Relaxed structures: ScHfPd4Ga2

In ScHfPd4Ga2, one Hf atom in 4 was replaced by Zr or W. All runs used one cell of 32 atoms, in which the atoms and the lattice relaxed.

ScHfPd4Ga2 (P-6m2), relaxed in r2SCAN:
{"group": "P-6m2", "cell": {"a": 4.271, "c": 8.554}, "sites": [["Ga", "2h", "1/3", "2/3", 0.2442], ["Hf", "1f", "2/3", "1/3", 0.5], ["Pd", "2g", 0, 0, 0.3393], ["Pd", "2i", "2/3", "1/3", 0.1668], ["Sc", "1a", 0, 0, 0]]}

ScHfPd4Ga2 (P-6m2), relaxed in PBEsol:
{"group": "P-6m2", "cell": {"a": 4.253, "c": 8.472}, "sites": [["Ga", "2i", "2/3", "1/3", 0.244], ["Hf", "1d", "1/3", "2/3", 0.5], ["Pd", "2g", 0, 0, 0.3387], ["Pd", "2h", "1/3", "2/3", 0.1666], ["Sc", "1a", 0, 0, 0]]}

ScHfPd4Ga2 (P-6m2), relaxed in HSE06:
{"group": "P-6m2", "cell": {"a": 4.28, "c": 8.56}, "sites": [["Ga", "2i", "2/3", "1/3", 0.244], ["Hf", "1d", "1/3", "2/3", 0.5], ["Pd", "2g", 0, 0, 0.3386], ["Pd", "2h", "1/3", "2/3", 0.1675], ["Sc", "1a", 0, 0, 0]]}

Zr substituting for Hf in ScHfPd4Ga2 (P-6m2), 1 in 4, relaxed in r2SCAN:
{"group": "P-6m2", "cell": {"a": 8.547, "c": 8.561}, "sites": [["Ga", "2g", 0, 0, 0.2423], ["Ga", "6n", 0.0002, 0.5001, 0.2453], ["Hf", "3k", 0.3334, 0.1667, 0.5], ["Pd", "2h", "1/3", "2/3", 0.1663], ["Pd", "2i", "2/3", "1/3", 0.3394], ["Pd", "6n", 0.1658, 0.3316, 0.3388], ["Pd", "6n", 0.3337, 0.1669, 0.1666], ["Sc", "1e", "2/3", "1/3", 0], ["Sc", "3j", 0.1668, 0.3336, 0], ["Zr", "1d", "1/3", "2/3", 0.5]]}

Zr substituting for Hf in ScHfPd4Ga2 (P-6m2), 1 in 4, relaxed in PBEsol:
{"group": "P-6m2", "cell": {"a": 8.51, "c": 8.476}, "sites": [["Ga", "2i", "2/3", "1/3", 0.2423], ["Ga", "6n", 0.1665, 0.333, 0.2452], ["Hf", "3k", 0.0001, 0.5001, 0.5], ["Pd", "2g", 0, 0, 0.1661], ["Pd", "2h", "1/3", "2/3", 0.3388], ["Pd", "6n", 0.0004, 0.5002, 0.1664], ["Pd", "6n", 0.3349, 0.1674, 0.3383], ["Sc", "1c", "1/3", "2/3", 0], ["Sc", "3j", 0.3332, 0.1666, 0], ["Zr", "1b", 0, 0, 0.5]]}

Zr substituting for Hf in ScHfPd4Ga2 (P-6m2), 1 in 4, relaxed in HSE06:
{"group": "P-6m2", "cell": {"a": 8.563, "c": 8.562}, "sites": [["Ga", "2i", "2/3", "1/3", 0.2421], ["Ga", "6n", 0.1665, 0.3331, 0.245], ["Hf", "3k", 0.0001, 0.5, 0.5], ["Pd", "2g", 0, 0, 0.1672], ["Pd", "2h", "1/3", "2/3", 0.3387], ["Pd", "6n", 0.0003, 0.5002, 0.1674], ["Pd", "6n", 0.3347, 0.1673, 0.3383], ["Sc", "1c", "1/3", "2/3", 0], ["Sc", "3j", 0.3329, 0.1665, 0], ["Zr", "1b", 0, 0, 0.5]]}

W substituting for Hf in ScHfPd4Ga2 (P-6m2), 1 in 4, relaxed in r2SCAN:
{"group": "P-6m2", "cell": {"a": 8.532, "c": 8.479}, "sites": [["Ga", "2i", "2/3", "1/3", 0.2494], ["Ga", "6n", 0.1672, 0.3343, 0.2451], ["Hf", "3k", 0.5008, 0.0017, 0.5], ["Pd", "2g", 0, 0, 0.1699], ["Pd", "2h", "1/3", "2/3", 0.3394], ["Pd", "6n", 0.3256, 0.1628, 0.3418], ["Pd", "6n", 0.501, 0.002, 0.1678], ["Sc", "1c", "1/3", "2/3", 0], ["Sc", "3j", 0.3318, 0.1659, 0], ["W", "1b", 0, 0, 0.5]]}

W substituting for Hf in ScHfPd4Ga2 (P-6m2), 1 in 4, relaxed in PBEsol:
{"group": "P-6m2", "cell": {"a": 8.496, "c": 8.402}, "sites": [["Ga", "2g", 0, 0, 0.2497], ["Ga", "6n", 0.001, 0.5005, 0.2449], ["Hf", "3k", 0.1659, 0.3317, 0.5], ["Pd", "2h", "1/3", "2/3", 0.3388], ["Pd", "2i", "2/3", "1/3", 0.1694], ["Pd", "6n", 0.1657, 0.3313, 0.1674], ["Pd", "6n", 0.341, 0.1705, 0.3412], ["Sc", "1c", "1/3", "2/3", 0], ["Sc", "3j", 0.3348, 0.1674, 0], ["W", "1f", "2/3", "1/3", 0.5]]}

W substituting for Hf in ScHfPd4Ga2 (P-6m2), 1 in 4, relaxed in HSE06:
{"group": "P-6m2", "cell": {"a": 8.55, "c": 8.471}, "sites": [["Ga", "2i", "2/3", "1/3", 0.2481], ["Ga", "6n", 0.167, 0.334, 0.2466], ["Hf", "3k", 0.501, 0.002, 0.5], ["Pd", "2g", 0, 0, 0.1709], ["Pd", "2h", "1/3", "2/3", 0.3386], ["Pd", "6n", 0.3254, 0.1627, 0.3414], ["Pd", "6n", 0.501, 0.002, 0.1686], ["Sc", "1c", "1/3", "2/3", 0], ["Sc", "3j", 0.3307, 0.1653, 0], ["W", "1b", 0, 0, 0.5]]}
